Relaxed structures: MnTiAsSb

In MnTiAsSb, every Sb atom was replaced by P or Bi. Each began in the structure of MnTiAsSb, and the atoms and the lattice relaxed within its symmetry.

MnTiAsBi (P3m1), held on the lattice of MnTiAsSb, spin-polarized, relaxed in PBE:
{"group": "P3m1", "cell": {"a": 3.744, "c": 6.212}, "sites": [["As", "1c", "2/3", "1/3", 0.7352], ["Bi", "1b", "1/3", "2/3", 0.2653], ["Mn", "1a", 0, 0, 0.5326], ["Ti", "1a", 0, 0, 0.9669]]}
